Relaxed structures: SrSi2

In SrSi2, one Si atom in 16 was replaced by Ni, Ge or As. All runs used one cell of 24 atoms, in which the atoms and the lattice relaxed.

Ni substituting for Si in SrSi2 (P4132), 1 in 16, relaxed in r2SCAN (VASP):
{"group": "R3", "cell": {"a": 9.242, "c": 22.421}, "sites": [["Ni", "3a", 0, 0, 0.6743], ["Si", "3a", 0, 0, 0.1638], ["Si", "3a", 0, 0, 0.4614], ["Si", "3a", 0, 0, 0.96], ["Si", "9b", 0.0505, 0.4463, 0.6125], ["Si", "9b", 0.0527, 0.4461, 0.11], ["Si", "9b", 0.1129, 0.3864, 0.8463], ["Si", "9b", 0.1215, 0.3995, 0.345], ["Sr", "3a", 0, 0, 0.3136], ["Sr", "3a", 0, 0, 0.8099], ["Sr", "9b", 0.0059, 0.7522, 0.5633], ["Sr", "9b", 0.0847, 0.6712, 0.7286]]}

Ni substituting for Si in SrSi2 (P4132), 1 in 16, relaxed in PBEsol (VASP):
{"group": "R3", "cell": {"a": 9.17, "c": 22.256}, "sites": [["Ni", "3a", 0, 0, 0.674], ["Si", "3a", 0, 0, 0.1635], ["Si", "3a", 0, 0, 0.462], ["Si", "3a", 0, 0, 0.9601], ["Si", "9b", 0.0493, 0.448, 0.6131], ["Si", "9b", 0.0522, 0.4466, 0.1099], ["Si", "9b", 0.1138, 0.3851, 0.8461], ["Si", "9b", 0.1234, 0.3991, 0.3446], ["Sr", "3a", 0, 0, 0.3141], ["Sr", "3a", 0, 0, 0.81], ["Sr", "9b", 0.0071, 0.7531, 0.5634], ["Sr", "9b", 0.0847, 0.6726, 0.7285]]}

Ge substituting for Si in SrSi2 (P4132), 1 in 16, relaxed in r2SCAN (VASP):
{"group": "R3", "cell": {"a": 9.28, "c": 22.678}, "sites": [["Ge", "3a", 0, 0, 0.6626], ["Si", "3a", 0, 0, 0.164], ["Si", "3a", 0, 0, 0.4615], ["Si", "3a", 0, 0, 0.9606], ["Si", "9b", 0.0533, 0.449, 0.6119], ["Si", "9b", 0.0537, 0.4481, 0.1127], ["Si", "9b", 0.1099, 0.3788, 0.347], ["Si", "9b", 0.1149, 0.3857, 0.8466], ["Sr", "3a", 0, 0, 0.3118], ["Sr", "3a", 0, 0, 0.812], ["Sr", "9b", 0.0831, 0.6668, 0.7288], ["Sr", "9b", 0.0831, 0.6677, 0.2288]]}

Ge substituting for Si in SrSi2 (P4132), 1 in 16, relaxed in PBEsol (VASP):
{"group": "R3", "cell": {"a": 9.212, "c": 22.519}, "sites": [["Ge", "3a", 0, 0, 0.6621], ["Si", "3a", 0, 0, 0.1633], ["Si", "3a", 0, 0, 0.4621], ["Si", "3a", 0, 0, 0.9612], ["Si", "9b", 0.0523, 0.4496, 0.6121], ["Si", "9b", 0.0527, 0.4489, 0.1129], ["Si", "9b", 0.1111, 0.3781, 0.3468], ["Si", "9b", 0.1159, 0.3848, 0.8463], ["Sr", "3a", 0, 0, 0.3118], ["Sr", "3a", 0, 0, 0.8123], ["Sr", "9b", 0.0001, 0.7498, 0.0621], ["Sr", "9b", 0.0832, 0.668, 0.2288]]}

As substituting for Si in SrSi2 (P4132), 1 in 16, relaxed in r2SCAN (VASP):
{"group": "R3", "cell": {"a": 9.309, "c": 22.652}, "sites": [["As", "3a", 0, 0, 0.6707], ["Si", "3a", 0, 0, 0.1627], ["Si", "3a", 0, 0, 0.4626], ["Si", "3a", 0, 0, 0.9601], ["Si", "9b", 0.0537, 0.4469, 0.1131], ["Si", "9b", 0.0543, 0.4507, 0.6104], ["Si", "9b", 0.1019, 0.3699, 0.3463], ["Si", "9b", 0.1182, 0.3867, 0.8457], ["Sr", "3a", 0, 0, 0.3086], ["Sr", "3a", 0, 0, 0.8142], ["Sr", "9b", 0.0028, 0.7499, 0.062], ["Sr", "9b", 0.0856, 0.6697, 0.2295]]}

As substituting for Si in SrSi2 (P4132), 1 in 16, relaxed in PBEsol (VASP):
{"group": "R3", "cell": {"a": 9.238, "c": 22.508}, "sites": [["As", "3a", 0, 0, 0.6718], ["Si", "3a", 0, 0, 0.161], ["Si", "3a", 0, 0, 0.4629], ["Si", "3a", 0, 0, 0.9609], ["Si", "9b", 0.0532, 0.4468, 0.1135], ["Si", "9b", 0.0533, 0.4529, 0.61], ["Si", "9b", 0.1003, 0.3699, 0.3464], ["Si", "9b", 0.1208, 0.3863, 0.8452], ["Sr", "3a", 0, 0, 0.3074], ["Sr", "3a", 0, 0, 0.8153], ["Sr", "9b", 0.004, 0.7488, 0.0618], ["Sr", "9b", 0.0878, 0.6704, 0.23]]}
